Relaxed structures: ZrNb2WN4

In ZrNb2WN4, one Nb atom in 8 (site 1 of 2) was replaced by Mo, Hf or Ta. All runs used one cell of 32 atoms, in which the atoms and the lattice relaxed.

ZrNb2WN4 (P3m1), relaxed in vdW-DF3-opt1 (Quantum ESPRESSO):
{"group": "P3m1", "cell": {"a": 2.979, "c": 11.161}, "sites": [["N", "1a", 0, 0, 0.0021], ["N", "1a", 0, 0, 0.2365], ["N", "1a", 0, 0, 0.5076], ["N", "1a", 0, 0, 0.7524], ["Nb", "1b", "1/3", "2/3", 0.8741], ["Nb", "1c", "2/3", "1/3", 0.6267], ["W", "1c", "2/3", "1/3", 0.1238], ["Zr", "1b", "1/3", "2/3", 0.3769]]}

ZrNb2WN4 (P3m1), relaxed in HSE06 (our DFT code):
{"group": "P3m1", "cell": {"a": 2.961, "c": 11.192}, "sites": [["N", "1a", 0, 0, 0.0032], ["N", "1a", 0, 0, 0.2342], ["N", "1a", 0, 0, 0.5088], ["N", "1a", 0, 0, 0.7527], ["Nb", "1b", "1/3", "2/3", 0.874], ["Nb", "1c", "2/3", "1/3", 0.627], ["W", "1c", "2/3", "1/3", 0.1231], ["Zr", "1b", "1/3", "2/3", 0.377]]}

Mo substituting for Nb (site 1 of 2) in ZrNb2WN4 (P3m1), 1 in 8, relaxed in r2SCAN (our DFT code):
{"group": "P3m1", "cell": {"a": 5.933, "c": 11.315}, "sites": [["Mo", "1a", 0, 0, 0.3709], ["N", "1c", "2/3", "1/3", 0.248], ["N", "1c", "2/3", "1/3", 0.4899], ["N", "1c", "2/3", "1/3", 0.7669], ["N", "1c", "2/3", "1/3", 0.9973], ["N", "3d", 0.1657, 0.3314, 0.4886], ["N", "3d", 0.1659, 0.3318, 0.2482], ["N", "3d", 0.1665, 0.333, 0.9971], ["N", "3d", 0.1667, 0.3335, 0.7667], ["Nb", "1b", "1/3", "2/3", 0.1257], ["Nb", "3d", 0.002, 0.501, 0.3728], ["Nb", "3d", 0.3336, 0.1668, 0.126], ["W", "1a", 0, 0, 0.8773], ["W", "3d", 0.0001, 0.5, 0.8776], ["Zr", "1b", "1/3", "2/3", 0.6233], ["Zr", "3d", 0.3336, 0.1668, 0.6233]]}

Mo substituting for Nb (site 1 of 2) in ZrNb2WN4 (P3m1), 1 in 8, relaxed in PBEsol (our DFT code):
{"group": "P3m1", "cell": {"a": 5.923, "c": 11.117}, "sites": [["Mo", "1a", 0, 0, 0.372], ["N", "1c", "2/3", "1/3", 0.2481], ["N", "1c", "2/3", "1/3", 0.4913], ["N", "1c", "2/3", "1/3", 0.7648], ["N", "1c", "2/3", "1/3", 0.9982], ["N", "3d", 0.1654, 0.3308, 0.4901], ["N", "3d", 0.1655, 0.3311, 0.2483], ["N", "3d", 0.1665, 0.3329, 0.998], ["N", "3d", 0.1668, 0.3336, 0.7644], ["Nb", "1b", "1/3", "2/3", 0.1258], ["Nb", "3d", 0.0013, 0.5006, 0.3731], ["Nb", "3d", 0.3334, 0.1667, 0.1258], ["W", "1a", 0, 0, 0.8761], ["W", "3d", 0.0002, 0.5001, 0.8767], ["Zr", "1b", "1/3", "2/3", 0.6233], ["Zr", "3d", 0.3335, 0.1667, 0.6236]]}

Mo substituting for Nb (site 1 of 2) in ZrNb2WN4 (P3m1), 1 in 8, relaxed in vdW-DF3-opt1 (Quantum ESPRESSO):
{"group": "P3m1", "cell": {"a": 5.938, "c": 11.193}, "sites": [["Mo", "1a", 0, 0, 0.3719], ["N", "1c", "2/3", "1/3", 0.2482], ["N", "1c", "2/3", "1/3", 0.4911], ["N", "1c", "2/3", "1/3", 0.7645], ["N", "1c", "2/3", "1/3", 0.9985], ["N", "3d", 0.1655, 0.331, 0.49], ["N", "3d", 0.1656, 0.3313, 0.2484], ["N", "3d", 0.1665, 0.3329, 0.9983], ["N", "3d", 0.1668, 0.3336, 0.7642], ["Nb", "1b", "1/3", "2/3", 0.1259], ["Nb", "3d", 0.0015, 0.5007, 0.3731], ["Nb", "3d", 0.3334, 0.1667, 0.1259], ["W", "1a", 0, 0, 0.8763], ["W", "3d", 0.0002, 0.5001, 0.8769], ["Zr", "1b", "1/3", "2/3", 0.6232], ["Zr", "3d", 0.3335, 0.1668, 0.6234]]}

Mo substituting for Nb (site 1 of 2) in ZrNb2WN4 (P3m1), 1 in 8, relaxed in HSE06 (our DFT code):
{"group": "P3m1", "cell": {"a": 5.896, "c": 11.257}, "sites": [["Mo", "1a", 0, 0, 0.3701], ["N", "1c", "2/3", "1/3", 0.2479], ["N", "1c", "2/3", "1/3", 0.4892], ["N", "1c", "2/3", "1/3", 0.7677], ["N", "1c", "2/3", "1/3", 0.9974], ["N", "3d", 0.1659, 0.3318, 0.4875], ["N", "3d", 0.1663, 0.3325, 0.2481], ["N", "3d", 0.1665, 0.333, 0.9972], ["N", "3d", 0.1667, 0.3334, 0.7675], ["Nb", "1b", "1/3", "2/3", 0.1257], ["Nb", "3d", 0.0022, 0.5011, 0.3725], ["Nb", "3d", 0.3336, 0.1668, 0.1262], ["W", "1a", 0, 0, 0.8778], ["W", "3d", 0.5, 0, 0.8781], ["Zr", "1b", "1/3", "2/3", 0.6232], ["Zr", "3d", 0.3336, 0.1668, 0.6232]]}

Hf substituting for Nb (site 1 of 2) in ZrNb2WN4 (P3m1), 1 in 8, relaxed in r2SCAN (our DFT code):
{"group": "P3m1", "cell": {"a": 5.978, "c": 11.238}, "sites": [["Hf", "1a", 0, 0, 0.3736], ["N", "1c", "2/3", "1/3", 0.2473], ["N", "1c", "2/3", "1/3", 0.493], ["N", "1c", "2/3", "1/3", 0.7646], ["N", "1c", "2/3", "1/3", 0.9965], ["N", "3d", 0.1664, 0.3329, 0.7647], ["N", "3d", 0.1667, 0.3333, 0.9964], ["N", "3d", 0.1677, 0.3354, 0.4941], ["N", "3d", 0.1681, 0.3362, 0.2459], ["Nb", "1b", "1/3", "2/3", 0.1258], ["Nb", "3d", 0.3335, 0.1667, 0.1262], ["Nb", "3d", 0.5008, 0.0017, 0.374], ["W", "1a", 0, 0, 0.8766], ["W", "3d", 0.5, 0.0001, 0.8763], ["Zr", "1b", "1/3", "2/3", 0.6225], ["Zr", "3d", 0.3337, 0.1668, 0.6224]]}

Hf substituting for Nb (site 1 of 2) in ZrNb2WN4 (P3m1), 1 in 8, relaxed in PBEsol (our DFT code):
{"group": "P3m1", "cell": {"a": 5.961, "c": 11.075}, "sites": [["Hf", "1a", 0, 0, 0.3733], ["N", "1c", "2/3", "1/3", 0.2474], ["N", "1c", "2/3", "1/3", 0.4934], ["N", "1c", "2/3", "1/3", 0.7633], ["N", "1c", "2/3", "1/3", 0.9975], ["N", "3d", 0.1664, 0.3329, 0.7634], ["N", "3d", 0.1666, 0.3332, 0.9975], ["N", "3d", 0.168, 0.3359, 0.4946], ["N", "3d", 0.1685, 0.3369, 0.2459], ["Nb", "1b", "1/3", "2/3", 0.1254], ["Nb", "3d", 0.3336, 0.1668, 0.1261], ["Nb", "3d", 0.5005, 0.001, 0.374], ["W", "1a", 0, 0, 0.8764], ["W", "3d", 0.5, 0.0001, 0.876], ["Zr", "1b", "1/3", "2/3", 0.6231], ["Zr", "3d", 0.3336, 0.1668, 0.6227]]}

Hf substituting for Nb (site 1 of 2) in ZrNb2WN4 (P3m1), 1 in 8, relaxed in vdW-DF3-opt1 (Quantum ESPRESSO):
{"group": "P3m1", "cell": {"a": 5.976, "c": 11.143}, "sites": [["Hf", "1a", 0, 0, 0.3733], ["N", "1c", "2/3", "1/3", 0.2475], ["N", "1c", "2/3", "1/3", 0.4934], ["N", "1c", "2/3", "1/3", 0.7629], ["N", "1c", "2/3", "1/3", 0.9977], ["N", "3d", 0.1664, 0.3329, 0.763], ["N", "3d", 0.1666, 0.3332, 0.9977], ["N", "3d", 0.1677, 0.3354, 0.4944], ["N", "3d", 0.1682, 0.3363, 0.2462], ["Nb", "1b", "1/3", "2/3", 0.1257], ["Nb", "3d", 0.3335, 0.1668, 0.1262], ["Nb", "3d", 0.5006, 0.0012, 0.374], ["W", "1a", 0, 0, 0.8764], ["W", "3d", 0.5, 0.0001, 0.876], ["Zr", "1b", "1/3", "2/3", 0.6228], ["Zr", "3d", 0.3336, 0.1668, 0.6225]]}

Hf substituting for Nb (site 1 of 2) in ZrNb2WN4 (P3m1), 1 in 8, relaxed in HSE06 (our DFT code):
{"group": "P3m1", "cell": {"a": 5.949, "c": 11.153}, "sites": [["Hf", "1a", 0, 0, 0.3736], ["N", "1c", "2/3", "1/3", 0.2474], ["N", "1c", "2/3", "1/3", 0.4928], ["N", "1c", "2/3", "1/3", 0.7645], ["N", "1c", "2/3", "1/3", 0.9967], ["N", "3d", 0.1663, 0.3327, 0.7646], ["N", "3d", 0.1667, 0.3334, 0.9965], ["N", "3d", 0.168, 0.3359, 0.4944], ["N", "3d", 0.1685, 0.3369, 0.2457], ["Nb", "1b", "1/3", "2/3", 0.1257], ["Nb", "3d", 0.3336, 0.1668, 0.1261], ["Nb", "3d", 0.5009, 0.0019, 0.3741], ["W", "1a", 0, 0, 0.8767], ["W", "3d", 0.5, 0.0001, 0.8763], ["Zr", "1b", "1/3", "2/3", 0.6226], ["Zr", "3d", 0.3339, 0.167, 0.6224]]}

Ta substituting for Nb (site 1 of 2) in ZrNb2WN4 (P3m1), 1 in 8, relaxed in r2SCAN (our DFT code):
{"group": "P3m1", "cell": {"a": 5.953, "c": 11.274}, "sites": [["N", "1c", "2/3", "1/3", 0.2469], ["N", "1c", "2/3", "1/3", 0.4919], ["N", "1c", "2/3", "1/3", 0.7654], ["N", "1c", "2/3", "1/3", 0.9966], ["N", "3d", 0.1651, 0.3301, 0.2479], ["N", "3d", 0.1652, 0.3304, 0.491], ["N", "3d", 0.1667, 0.3334, 0.7655], ["N", "3d", 0.1669, 0.3339, 0.9968], ["Nb", "1b", "1/3", "2/3", 0.1266], ["Nb", "3d", 0.3334, 0.1667, 0.1256], ["Nb", "3d", 0.5007, 0.0014, 0.373], ["Ta", "1a", 0, 0, 0.3737], ["W", "1a", 0, 0, 0.8768], ["W", "3d", 0.5, 0, 0.8767], ["Zr", "1b", "1/3", "2/3", 0.6225], ["Zr", "3d", 0.3336, 0.1668, 0.6233]]}

Ta substituting for Nb (site 1 of 2) in ZrNb2WN4 (P3m1), 1 in 8, relaxed in PBEsol (our DFT code):
{"group": "P3m1", "cell": {"a": 5.94, "c": 11.095}, "sites": [["N", "1c", "2/3", "1/3", 0.2471], ["N", "1c", "2/3", "1/3", 0.4927], ["N", "1c", "2/3", "1/3", 0.7637], ["N", "1c", "2/3", "1/3", 0.9976], ["N", "3d", 0.1653, 0.3307, 0.2479], ["N", "3d", 0.1655, 0.331, 0.492], ["N", "3d", 0.1667, 0.3334, 0.7638], ["N", "3d", 0.167, 0.334, 0.9978], ["Nb", "1b", "1/3", "2/3", 0.1264], ["Nb", "3d", 0.3334, 0.1667, 0.1254], ["Nb", "3d", 0.5006, 0.0012, 0.3732], ["Ta", "1a", 0, 0, 0.3737], ["W", "1a", 0, 0, 0.8763], ["W", "3d", 0.5, 0.0001, 0.8761], ["Zr", "1b", "1/3", "2/3", 0.6229], ["Zr", "3d", 0.3336, 0.1668, 0.6236]]}

Ta substituting for Nb (site 1 of 2) in ZrNb2WN4 (P3m1), 1 in 8, relaxed in vdW-DF3-opt1 (Quantum ESPRESSO):
{"group": "P3m1", "cell": {"a": 5.956, "c": 11.167}, "sites": [["N", "1c", "2/3", "1/3", 0.2472], ["N", "1c", "2/3", "1/3", 0.4926], ["N", "1c", "2/3", "1/3", 0.7635], ["N", "1c", "2/3", "1/3", 0.9978], ["N", "3d", 0.1653, 0.3307, 0.248], ["N", "3d", 0.1655, 0.331, 0.492], ["N", "3d", 0.1667, 0.3334, 0.7636], ["N", "3d", 0.167, 0.334, 0.998], ["Nb", "1b", "1/3", "2/3", 0.1265], ["Nb", "3d", 0.3334, 0.1667, 0.1255], ["Nb", "3d", 0.5006, 0.0012, 0.3732], ["Ta", "1a", 0, 0, 0.3737], ["W", "1a", 0, 0, 0.8764], ["W", "3d", 0.5, 0, 0.8762], ["Zr", "1b", "1/3", "2/3", 0.6227], ["Zr", "3d", 0.3336, 0.1668, 0.6234]]}

Ta substituting for Nb (site 1 of 2) in ZrNb2WN4 (P3m1), 1 in 8, relaxed in HSE06 (our DFT code):
{"group": "P3m1", "cell": {"a": 5.922, "c": 11.196}, "sites": [["N", "1c", "2/3", "1/3", 0.2467], ["N", "1c", "2/3", "1/3", 0.4917], ["N", "1c", "2/3", "1/3", 0.7656], ["N", "1c", "2/3", "1/3", 0.9967], ["N", "3d", 0.1654, 0.3307, 0.2476], ["N", "3d", 0.1654, 0.3308, 0.4909], ["N", "3d", 0.1665, 0.333, 0.7659], ["N", "3d", 0.167, 0.334, 0.9969], ["Nb", "1b", "1/3", "2/3", 0.1266], ["Nb", "3d", 0.3335, 0.1668, 0.1256], ["Nb", "3d", 0.5009, 0.0018, 0.3728], ["Ta", "1a", 0, 0, 0.3737], ["W", "1a", 0, 0, 0.8771], ["W", "3d", 0.5001, 0.0002, 0.8768], ["Zr", "1b", "1/3", "2/3", 0.6225], ["Zr", "3d", 0.3341, 0.167, 0.6233]]}
